Relaxed structures: Nb6FeSn

In Nb6FeSn, one Sn atom in 4 was replaced by Al, Sb or Pb. All runs used one cell of 32 atoms, in which the atoms and the lattice relaxed.

Nb6FeSn (Pm-3), relaxed in r2SCAN:
{"group": "Pm-3", "cell": {"a": 5.181}, "sites": [["Fe", "1a", 0, 0, 0], ["Nb", "6f", 0, 0.5, 0.2394], ["Sn", "1b", 0.5, 0.5, 0.5]]}

Nb6FeSn (Pm-3), relaxed in r2SCAN+rVV10:
{"group": "Pm-3", "cell": {"a": 5.167}, "sites": [["Fe", "1a", 0, 0, 0], ["Nb", "6f", 0, 0.5, 0.2395], ["Sn", "1b", 0.5, 0.5, 0.5]]}

Al substituting for Sn in Nb6FeSn (Pm-3), 1 in 4, relaxed in r2SCAN:
{"group": "Im-3", "cell": {"a": 10.33}, "sites": [["Al", "2a", 0, 0, 0], ["Fe", "8c", 0.25, 0.25, 0.25], ["Nb", "24g", 0, 0.1287, 0.2459], ["Nb", "24g", 0, 0.3692, 0.2504], ["Sn", "6b", 0, 0, 0.5]]}

Al substituting for Sn in Nb6FeSn (Pm-3), 1 in 4, relaxed in PBEsol:
{"group": "Im-3", "cell": {"a": 10.25}, "sites": [["Al", "2a", 0, 0, 0], ["Fe", "8c", 0.25, 0.25, 0.25], ["Nb", "24g", 0, 0.129, 0.2461], ["Nb", "24g", 0, 0.369, 0.2504], ["Sn", "6b", 0, 0, 0.5]]}

Al substituting for Sn in Nb6FeSn (Pm-3), 1 in 4, relaxed in r2SCAN+rVV10:
{"group": "Im-3", "cell": {"a": 10.302}, "sites": [["Al", "2a", 0, 0, 0], ["Fe", "8c", 0.25, 0.25, 0.25], ["Nb", "24g", 0, 0.1287, 0.2461], ["Nb", "24g", 0, 0.3692, 0.2504], ["Sn", "6b", 0, 0, 0.5]]}

Sb substituting for Sn in Nb6FeSn (Pm-3), 1 in 4, spin-polarized, relaxed in r2SCAN (doubtful: the cells may be in different spin or electronic states, so their differences needn't come from the stated change):
{"group": "Im-3", "cell": {"a": 10.416}, "sites": [["Fe", "8c", 0.25, 0.25, 0.25], ["Nb", "24g", 0, 0.1304, 0.2489], ["Nb", "24g", 0, 0.3702, 0.2501], ["Sb", "2a", 0, 0, 0], ["Sn", "6b", 0, 0, 0.5]]}

Sb substituting for Sn in Nb6FeSn (Pm-3), 1 in 4, spin-polarized, relaxed in PBEsol:
{"group": "Im-3", "cell": {"a": 10.284}, "sites": [["Fe", "8c", 0.25, 0.25, 0.25], ["Nb", "24g", 0, 0.1307, 0.249], ["Nb", "24g", 0, 0.3698, 0.2502], ["Sb", "2a", 0, 0, 0], ["Sn", "6b", 0, 0, 0.5]]}

Sb substituting for Sn in Nb6FeSn (Pm-3), 1 in 4, spin-polarized, relaxed in r2SCAN+rVV10 (doubtful: the cells may be in different spin or electronic states, so their differences needn't come from the stated change):
{"group": "Im-3", "cell": {"a": 10.386}, "sites": [["Fe", "8c", 0.25, 0.25, 0.25], ["Nb", "24g", 0, 0.1304, 0.249], ["Nb", "24g", 0, 0.3702, 0.2501], ["Sb", "2a", 0, 0, 0], ["Sn", "6b", 0, 0, 0.5]]}

Pb substituting for Sn in Nb6FeSn (Pm-3), 1 in 4, spin-polarized, relaxed in r2SCAN (doubtful: the cells may be in different spin or electronic states, so their differences needn't come from the stated change):
{"group": "Im-3", "cell": {"a": 10.432}, "sites": [["Fe", "8c", 0.25, 0.25, 0.25], ["Nb", "24g", 0, 0.1307, 0.2525], ["Nb", "24g", 0, 0.3698, 0.25], ["Pb", "2a", 0, 0, 0], ["Sn", "6b", 0, 0, 0.5]]}

Pb substituting for Sn in Nb6FeSn (Pm-3), 1 in 4, spin-polarized, relaxed in PBEsol:
{"group": "Im-3", "cell": {"a": 10.298}, "sites": [["Fe", "8c", 0.25, 0.25, 0.25], ["Nb", "24g", 0, 0.1312, 0.2521], ["Nb", "24g", 0, 0.3695, 0.2499], ["Pb", "2a", 0, 0, 0], ["Sn", "6b", 0, 0, 0.5]]}

Pb substituting for Sn in Nb6FeSn (Pm-3), 1 in 4, spin-polarized, relaxed in r2SCAN+rVV10 (doubtful: the cells may be in different spin or electronic states, so their differences needn't come from the stated change):
{"group": "Im-3", "cell": {"a": 10.401}, "sites": [["Fe", "8c", 0.25, 0.25, 0.25], ["Nb", "24g", 0, 0.1307, 0.2523], ["Nb", "24g", 0, 0.3698, 0.2499], ["Pb", "2a", 0, 0, 0], ["Sn", "6b", 0, 0, 0.5]]}
